Relaxed structures: Mn6Fe3Co2Ni

Biaxial strain was applied to Mn6Fe3Co2Ni in the (001) plane. Positive strain is tensile. Indices refer to the conventional cell of the ordered crystal (Cm). The atoms and the rest of the lattice relaxed, so that the only stress is the imposed one.

Mn6Fe3Co2Ni (Cm), relaxed in r2SCAN:
{"group": "Cm", "cell": {"a": 8.902, "b": 7.304, "c": 8.533, "beta": 118.65}, "sites": [["Co", "2a", 0.1264, 0.5, 0.4785], ["Co", "2a", 0.1266, 0.5, 0.9797], ["Co", "4b", 0.1265, 0.1663, 0.9797], ["Fe", "2a", 0.3767, 0, 0.0202], ["Fe", "2a", 0.3823, 0, 0.5246], ["Fe", "4b", 0.3771, 0.3336, 0.0209], ["Fe", "4b", 0.3773, 0.3336, 0.5213], ["Mn", "2a", 0.1221, 0, 0.729], ["Mn", "2a", 0.1245, 0, 0.2275], ["Mn", "2a", 0.3739, 0.5, 0.2684], ["Mn", "2a", 0.3781, 0.5, 0.7706], ["Mn", "4b", 0.1221, 0.3344, 0.2278], ["Mn", "4b", 0.1234, 0.3328, 0.7297], ["Mn", "4b", 0.3755, 0.1664, 0.2694], ["Mn", "4b", 0.3798, 0.1665, 0.7714], ["Ni", "4b", 0.1265, 0.1678, 0.4794]]}

Mn6Fe3Co2Ni (Cm), relaxed in PBEsol:
{"group": "Cm", "cell": {"a": 8.874, "b": 7.302, "c": 8.501, "beta": 118.64}, "sites": [["Co", "2a", 0.3754, 0, 0.0211], ["Co", "2a", 0.3757, 0, 0.5223], ["Co", "4b", 0.3755, 0.3338, 0.0212], ["Fe", "2a", 0.1196, 0.5, 0.4752], ["Fe", "2a", 0.1245, 0.5, 0.979], ["Fe", "4b", 0.1241, 0.1665, 0.9783], ["Fe", "4b", 0.1243, 0.1663, 0.4779], ["Mn", "2a", 0.1248, 0, 0.2296], ["Mn", "2a", 0.1286, 0, 0.7316], ["Mn", "2a", 0.3763, 0.5, 0.7724], ["Mn", "2a", 0.3785, 0.5, 0.2709], ["Mn", "4b", 0.123, 0.3335, 0.2287], ["Mn", "4b", 0.1272, 0.3338, 0.7307], ["Mn", "4b", 0.3771, 0.167, 0.2702], ["Mn", "4b", 0.3781, 0.1656, 0.7719], ["Ni", "4b", 0.3756, 0.3322, 0.5214]]}

Mn6Fe3Co2Ni (Cm), relaxed in HSE06:
{"group": "Cm", "cell": {"a": 8.91, "b": 7.213, "c": 8.501, "beta": 119.01}, "sites": [["Co", "2a", 0.3738, 0, 0.5199], ["Co", "2a", 0.3747, 0, 0.0187], ["Co", "4b", 0.3747, 0.3336, 0.019], ["Fe", "2a", 0.1174, 0.5, 0.4742], ["Fe", "2a", 0.1249, 0.5, 0.9811], ["Fe", "4b", 0.1214, 0.1674, 0.4792], ["Fe", "4b", 0.1246, 0.1661, 0.9805], ["Mn", "2a", 0.119, 0, 0.2272], ["Mn", "2a", 0.1247, 0, 0.7292], ["Mn", "2a", 0.3839, 0.5, 0.7766], ["Mn", "2a", 0.3845, 0.5, 0.2727], ["Mn", "4b", 0.1178, 0.334, 0.2267], ["Mn", "4b", 0.1227, 0.3332, 0.7282], ["Mn", "4b", 0.3833, 0.1675, 0.2727], ["Mn", "4b", 0.3879, 0.1661, 0.7765], ["Ni", "4b", 0.3729, 0.3313, 0.5188]]}

Mn6Fe3Co2Ni (Cm), +0.5% biaxial strain in the (001) plane, relaxed in r2SCAN:
{"group": "Cm", "cell": {"a": 8.948, "b": 7.339, "c": 8.518, "beta": 118.89}, "sites": [["Co", "2a", 0.1262, 0.5, 0.4781], ["Co", "2a", 0.1265, 0.5, 0.9792], ["Co", "4b", 0.1265, 0.1663, 0.9793], ["Fe", "2a", 0.3769, 0, 0.0205], ["Fe", "2a", 0.3822, 0, 0.5251], ["Fe", "4b", 0.3774, 0.3336, 0.5217], ["Fe", "4b", 0.3774, 0.3336, 0.0214], ["Mn", "2a", 0.1217, 0, 0.7284], ["Mn", "2a", 0.125, 0, 0.2274], ["Mn", "2a", 0.3736, 0.5, 0.2687], ["Mn", "2a", 0.3781, 0.5, 0.7709], ["Mn", "4b", 0.1223, 0.3345, 0.2276], ["Mn", "4b", 0.1233, 0.3328, 0.7292], ["Mn", "4b", 0.3753, 0.1663, 0.2697], ["Mn", "4b", 0.3798, 0.1665, 0.7717], ["Ni", "4b", 0.1264, 0.1679, 0.479]]}

Mn6Fe3Co2Ni (Cm), +0.5% biaxial strain in the (001) plane, relaxed in PBEsol:
{"group": "Cm", "cell": {"a": 8.918, "b": 7.339, "c": 8.489, "beta": 118.88}, "sites": [["Co", "2a", 0.3754, 0, 0.0214], ["Co", "2a", 0.3759, 0, 0.5226], ["Co", "4b", 0.3755, 0.3338, 0.0215], ["Fe", "2a", 0.1196, 0.5, 0.4748], ["Fe", "2a", 0.1244, 0.5, 0.9788], ["Fe", "4b", 0.1239, 0.1665, 0.9779], ["Fe", "4b", 0.1243, 0.1663, 0.4776], ["Mn", "2a", 0.1249, 0, 0.2293], ["Mn", "2a", 0.1288, 0, 0.7313], ["Mn", "2a", 0.376, 0.5, 0.7725], ["Mn", "2a", 0.3787, 0.5, 0.2713], ["Mn", "4b", 0.123, 0.3335, 0.2284], ["Mn", "4b", 0.1273, 0.3338, 0.7305], ["Mn", "4b", 0.3771, 0.167, 0.2705], ["Mn", "4b", 0.3779, 0.1655, 0.7721], ["Ni", "4b", 0.3758, 0.3321, 0.5217]]}

Mn6Fe3Co2Ni (Cm), +0.5% biaxial strain in the (001) plane, relaxed in HSE06:
{"group": "Cm", "cell": {"a": 8.952, "b": 7.25, "c": 8.488, "beta": 119.22}, "sites": [["Co", "2a", 0.1273, 0.5, 0.9812], ["Co", "2a", 0.1276, 0.5, 0.4799], ["Co", "4b", 0.127, 0.1665, 0.9808], ["Fe", "2a", 0.3771, 0, 0.0189], ["Fe", "2a", 0.3841, 0, 0.526], ["Fe", "4b", 0.3776, 0.3341, 0.0198], ["Fe", "4b", 0.3799, 0.3324, 0.5208], ["Mn", "2a", 0.1164, 0, 0.7267], ["Mn", "2a", 0.1185, 0, 0.2235], ["Mn", "2a", 0.3768, 0.5, 0.2711], ["Mn", "2a", 0.3831, 0.5, 0.7733], ["Mn", "4b", 0.1138, 0.3339, 0.2233], ["Mn", "4b", 0.1179, 0.3325, 0.7269], ["Mn", "4b", 0.3789, 0.1668, 0.2719], ["Mn", "4b", 0.3843, 0.166, 0.7737], ["Ni", "4b", 0.1286, 0.169, 0.4811]]}

Mn6Fe3Co2Ni (Cm), +1% biaxial strain in the (001) plane, relaxed in r2SCAN:
{"group": "Cm", "cell": {"a": 8.993, "b": 7.375, "c": 8.503, "beta": 119.13}, "sites": [["Co", "2a", 0.3752, 0, 0.0212], ["Co", "2a", 0.3757, 0, 0.5223], ["Co", "4b", 0.3752, 0.3337, 0.0211], ["Fe", "2a", 0.1195, 0.5, 0.4744], ["Fe", "2a", 0.1247, 0.5, 0.9792], ["Fe", "4b", 0.124, 0.1663, 0.9781], ["Fe", "4b", 0.1243, 0.1665, 0.4779], ["Mn", "2a", 0.1235, 0, 0.2286], ["Mn", "2a", 0.1284, 0, 0.731], ["Mn", "2a", 0.3761, 0.5, 0.7727], ["Mn", "2a", 0.3804, 0.5, 0.2723], ["Mn", "4b", 0.1218, 0.3334, 0.2279], ["Mn", "4b", 0.1266, 0.3338, 0.7301], ["Mn", "4b", 0.3786, 0.1671, 0.2713], ["Mn", "4b", 0.3791, 0.1653, 0.7727], ["Ni", "4b", 0.3755, 0.332, 0.5215]]}

Mn6Fe3Co2Ni (Cm), +1% biaxial strain in the (001) plane, relaxed in PBEsol:
{"group": "Cm", "cell": {"a": 8.962, "b": 7.376, "c": 8.474, "beta": 119.12}, "sites": [["Co", "2a", 0.1255, 0.5, 0.477], ["Co", "2a", 0.1262, 0.5, 0.9782], ["Co", "4b", 0.1261, 0.1662, 0.9782], ["Fe", "2a", 0.3773, 0, 0.0215], ["Fe", "2a", 0.382, 0, 0.5256], ["Fe", "4b", 0.3774, 0.3337, 0.5228], ["Fe", "4b", 0.378, 0.3336, 0.0225], ["Mn", "2a", 0.1227, 0, 0.7281], ["Mn", "2a", 0.1262, 0, 0.2274], ["Mn", "2a", 0.3728, 0.5, 0.269], ["Mn", "2a", 0.3769, 0.5, 0.771], ["Mn", "4b", 0.124, 0.3346, 0.2277], ["Mn", "4b", 0.1244, 0.333, 0.7291], ["Mn", "4b", 0.3742, 0.1661, 0.2697], ["Mn", "4b", 0.3788, 0.1665, 0.7719], ["Ni", "4b", 0.1258, 0.168, 0.4779]]}

Mn6Fe3Co2Ni (Cm), +1% biaxial strain in the (001) plane, relaxed in HSE06:
{"group": "Cm", "cell": {"a": 8.997, "b": 7.286, "c": 8.475, "beta": 119.44}, "sites": [["Co", "2a", 0.3741, 0, 0.0189], ["Co", "2a", 0.3744, 0, 0.52], ["Co", "4b", 0.3745, 0.3334, 0.0194], ["Fe", "2a", 0.118, 0.5, 0.4737], ["Fe", "2a", 0.1242, 0.5, 0.9812], ["Fe", "4b", 0.1223, 0.1678, 0.4794], ["Fe", "4b", 0.1235, 0.1658, 0.9799], ["Mn", "2a", 0.118, 0, 0.2262], ["Mn", "2a", 0.125, 0, 0.7287], ["Mn", "2a", 0.3822, 0.5, 0.7761], ["Mn", "2a", 0.3865, 0.5, 0.2741], ["Mn", "4b", 0.1169, 0.3339, 0.2258], ["Mn", "4b", 0.1229, 0.3332, 0.7282], ["Mn", "4b", 0.3844, 0.1675, 0.2736], ["Mn", "4b", 0.3878, 0.166, 0.7767], ["Ni", "4b", 0.3733, 0.3307, 0.5189]]}

Mn6Fe3Co2Ni (Cm), +1.5% biaxial strain in the (001) plane, relaxed in r2SCAN:
{"group": "Cm", "cell": {"a": 9.037, "b": 7.412, "c": 8.489, "beta": 119.38}, "sites": [["Co", "2a", 0.1257, 0.5, 0.4774], ["Co", "2a", 0.1265, 0.5, 0.9784], ["Co", "4b", 0.1264, 0.1662, 0.9785], ["Fe", "2a", 0.3772, 0, 0.021], ["Fe", "2a", 0.3821, 0, 0.526], ["Fe", "4b", 0.3774, 0.3335, 0.5225], ["Fe", "4b", 0.378, 0.3338, 0.0224], ["Mn", "2a", 0.1208, 0, 0.7271], ["Mn", "2a", 0.1263, 0, 0.2273], ["Mn", "2a", 0.373, 0.5, 0.2693], ["Mn", "2a", 0.3783, 0.5, 0.7718], ["Mn", "4b", 0.1228, 0.3348, 0.2271], ["Mn", "4b", 0.1229, 0.3329, 0.7283], ["Mn", "4b", 0.3749, 0.1661, 0.2702], ["Mn", "4b", 0.3801, 0.1666, 0.7725], ["Ni", "4b", 0.126, 0.1681, 0.4781]]}

Mn6Fe3Co2Ni (Cm), +1.5% biaxial strain in the (001) plane, relaxed in PBEsol:
{"group": "Cm", "cell": {"a": 9.007, "b": 7.412, "c": 8.462, "beta": 119.36}, "sites": [["Co", "2a", 0.1253, 0.5, 0.4767], ["Co", "2a", 0.1262, 0.5, 0.9779], ["Co", "4b", 0.1261, 0.1662, 0.9778], ["Fe", "2a", 0.3774, 0, 0.0217], ["Fe", "2a", 0.382, 0, 0.526], ["Fe", "4b", 0.3774, 0.3337, 0.5231], ["Fe", "4b", 0.3782, 0.3336, 0.0229], ["Mn", "2a", 0.1224, 0, 0.7276], ["Mn", "2a", 0.1266, 0, 0.2273], ["Mn", "2a", 0.3726, 0.5, 0.2693], ["Mn", "2a", 0.377, 0.5, 0.7713], ["Mn", "4b", 0.1242, 0.3347, 0.2275], ["Mn", "4b", 0.1243, 0.333, 0.7287], ["Mn", "4b", 0.3741, 0.166, 0.27], ["Mn", "4b", 0.3789, 0.1665, 0.7722], ["Ni", "4b", 0.1256, 0.1681, 0.4775]]}

Mn6Fe3Co2Ni (Cm), +1.5% biaxial strain in the (001) plane, relaxed in HSE06:
{"group": "Cm", "cell": {"a": 9.041, "b": 7.322, "c": 8.463, "beta": 119.65}, "sites": [["Co", "2a", 0.1271, 0.5, 0.4801], ["Co", "2a", 0.1279, 0.5, 0.9809], ["Co", "4b", 0.1274, 0.1667, 0.9804], ["Fe", "2a", 0.3778, 0, 0.0184], ["Fe", "2a", 0.3833, 0, 0.5266], ["Fe", "4b", 0.3789, 0.332, 0.5205], ["Fe", "4b", 0.3789, 0.3344, 0.0205], ["Mn", "2a", 0.114, 0, 0.7251], ["Mn", "2a", 0.1206, 0, 0.2242], ["Mn", "2a", 0.3764, 0.5, 0.2715], ["Mn", "2a", 0.3842, 0.5, 0.7743], ["Mn", "4b", 0.114, 0.3342, 0.2233], ["Mn", "4b", 0.1167, 0.3325, 0.726], ["Mn", "4b", 0.3787, 0.1666, 0.2718], ["Mn", "4b", 0.3852, 0.1663, 0.7746], ["Ni", "4b", 0.1281, 0.1696, 0.4811]]}

Mn6Fe3Co2Ni (Cm), +1.5% biaxial strain in the (001) plane, other dimensions held, relaxed in r2SCAN:
{"group": "Cm", "cell": {"a": 9.037, "b": 7.412, "c": 8.563, "beta": 119.0}, "sites": [["Co", "2a", 0.3752, 0, 0.0211], ["Co", "2a", 0.3757, 0, 0.5223], ["Co", "4b", 0.3752, 0.3338, 0.021], ["Fe", "2a", 0.1191, 0.5, 0.4742], ["Fe", "2a", 0.1245, 0.5, 0.9792], ["Fe", "4b", 0.1238, 0.1663, 0.9781], ["Fe", "4b", 0.1241, 0.1664, 0.4778], ["Mn", "2a", 0.1232, 0, 0.2287], ["Mn", "2a", 0.1285, 0, 0.7313], ["Mn", "2a", 0.3763, 0.5, 0.7728], ["Mn", "2a", 0.3808, 0.5, 0.2722], ["Mn", "4b", 0.1214, 0.3335, 0.2279], ["Mn", "4b", 0.1265, 0.3339, 0.7303], ["Mn", "4b", 0.379, 0.1672, 0.2712], ["Mn", "4b", 0.3795, 0.1653, 0.7727], ["Ni", "4b", 0.3755, 0.332, 0.5214]]}

Mn6Fe3Co2Ni (Cm), +1.5% biaxial strain in the (001) plane, other dimensions held, relaxed in PBEsol:
{"group": "Cm", "cell": {"a": 9.007, "b": 7.412, "c": 8.531, "beta": 119.0}, "sites": [["Co", "2a", 0.1255, 0.5, 0.477], ["Co", "2a", 0.1262, 0.5, 0.9782], ["Co", "4b", 0.1261, 0.1662, 0.9781], ["Fe", "2a", 0.3775, 0, 0.0215], ["Fe", "2a", 0.3825, 0, 0.5258], ["Fe", "4b", 0.3775, 0.3337, 0.5229], ["Fe", "4b", 0.3781, 0.3336, 0.0226], ["Mn", "2a", 0.1225, 0, 0.7282], ["Mn", "2a", 0.1261, 0, 0.2273], ["Mn", "2a", 0.3725, 0.5, 0.2688], ["Mn", "2a", 0.377, 0.5, 0.771], ["Mn", "4b", 0.1238, 0.3346, 0.2277], ["Mn", "4b", 0.1242, 0.333, 0.7292], ["Mn", "4b", 0.3741, 0.1661, 0.2696], ["Mn", "4b", 0.379, 0.1665, 0.7718], ["Ni", "4b", 0.1257, 0.1681, 0.4779]]}

Mn6Fe3Co2Ni (Cm), +1.5% biaxial strain in the (001) plane, other dimensions held, relaxed in HSE06:
{"group": "Cm", "cell": {"a": 9.041, "b": 7.322, "c": 8.533, "beta": 119.36}, "sites": [["Co", "2a", 0.1273, 0.5, 0.4801], ["Co", "2a", 0.1276, 0.5, 0.9812], ["Co", "4b", 0.1272, 0.1666, 0.9806], ["Fe", "2a", 0.3778, 0, 0.0187], ["Fe", "2a", 0.3842, 0, 0.5267], ["Fe", "4b", 0.3784, 0.3342, 0.02], ["Fe", "4b", 0.3799, 0.3322, 0.5209], ["Mn", "2a", 0.1146, 0, 0.7258], ["Mn", "2a", 0.1186, 0, 0.2233], ["Mn", "2a", 0.3767, 0.5, 0.2714], ["Mn", "2a", 0.3843, 0.5, 0.774], ["Mn", "4b", 0.1132, 0.334, 0.2229], ["Mn", "4b", 0.1168, 0.3325, 0.7262], ["Mn", "4b", 0.3788, 0.1667, 0.2718], ["Mn", "4b", 0.3852, 0.1661, 0.7743], ["Ni", "4b", 0.1285, 0.1695, 0.4813]]}
